Relaxed structures: CuCrTe2

A uniaxial stress strained CuCrTe2 along [100]. Positive strain is tensile. Indices refer to the conventional cell of the ordered crystal (P-4m2). On the cubic axes of the simpler crystal in which Cu and Cr aren't told apart, [100] is of the type <110>. The atoms and the rest of the lattice relaxed, so that the only stress is the imposed one.

CuCrTe2 (P-4m2), -1% uniaxial strain along [100], spin-polarized, relaxed in PBEsol (VASP):
{"group": "Pmm2", "cell": {"a": 4.182, "b": 4.226, "c": 5.882}, "sites": [["Cr", "1d", 0.5, 0.5, 0.5012], ["Cu", "1a", 0, 0, 0.0013], ["Te", "1b", 0, 0.5, 0.2409], ["Te", "1c", 0.5, 0, 0.7566]]}

CuCrTe2 (P-4m2), +1% uniaxial strain along [100], spin-polarized, relaxed in PBEsol (VASP):
{"group": "Pmm2", "cell": {"a": 4.22, "b": 4.267, "c": 5.794}, "sites": [["Cr", "1d", 0.5, 0.5, 0.5014], ["Cu", "1a", 0, 0, 0.0014], ["Te", "1b", 0, 0.5, 0.2411], ["Te", "1c", 0.5, 0, 0.7561]]}

CuCrTe2 (P-4m2), +2% uniaxial strain along [100], spin-polarized, relaxed in PBEsol (VASP):
{"group": "Pmm2", "cell": {"a": 4.217, "b": 4.309, "c": 5.749}, "sites": [["Cr", "1d", 0.5, 0.5, 0.5027], ["Cu", "1a", 0, 0, 0.0027], ["Te", "1b", 0, 0.5, 0.24], ["Te", "1c", 0.5, 0, 0.7545]]}

CuCrTe2 (P-4m2), +2% uniaxial strain along [100], other dimensions held, spin-polarized, relaxed in PBEsol (VASP):
{"group": "Pmm2", "cell": {"a": 4.224, "b": 4.309, "c": 5.836}, "sites": [["Cr", "1d", 0.5, 0.5, 0.5024], ["Cu", "1a", 0, 0, 0.0023], ["Te", "1b", 0, 0.5, 0.2404], ["Te", "1c", 0.5, 0, 0.7549]]}
